Relaxed structures: TiMoTaO6

In TiMoTaO6, every Ta atom was replaced by V or Nb. Each began in the structure of TiMoTaO6, and the atoms and the lattice relaxed within its symmetry.

TiMoVO6 (P-31c), spin-polarized, relaxed in PBEsol (VASP):
{"group": "P-31c", "cell": {"a": 4.895, "c": 8.808}, "sites": [["Mo", "2b", 0, 0, 0], ["O", "12i", 0.0042, 0.3314, 0.6286], ["Ti", "2c", "1/3", "2/3", 0.25], ["V", "2d", "1/3", "2/3", 0.75]]}

TiMoNbO6 (P-31c), spin-polarized, not the ground state, relaxed in PBEsol (VASP):
{"group": "P-31c", "cell": {"a": 5.058, "c": 8.839}, "sites": [["Mo", "2b", 0, 0, 0], ["Nb", "2d", "1/3", "2/3", 0.75], ["O", "12i", 0.0026, "1/3", 0.1293], ["Ti", "2c", "1/3", "2/3", 0.25]]}

TiMoVO6 (P-31c), held on the lattice of TiMoTaO6, spin-polarized, relaxed in r2SCAN (VASP):
{"group": "P-31c", "cell": {"a": 5.13, "c": 8.902}, "sites": [["Mo", "2b", 0, 0, 0], ["O", "12i", 0.0018, 0.3278, 0.1308], ["Ti", "2c", "1/3", "2/3", 0.25], ["V", "2d", "1/3", "2/3", 0.75]]}

TiMoVO6 (P-31c), held on the lattice of TiMoTaO6, spin-polarized, relaxed in PBEsol (VASP):
{"group": "P-31c", "cell": {"a": 5.092, "c": 8.807}, "sites": [["Mo", "2b", 0, 0, 0], ["O", "12i", 0.0022, 0.3277, 0.6302], ["Ti", "2c", "1/3", "2/3", 0.25], ["V", "2d", "1/3", "2/3", 0.75]]}
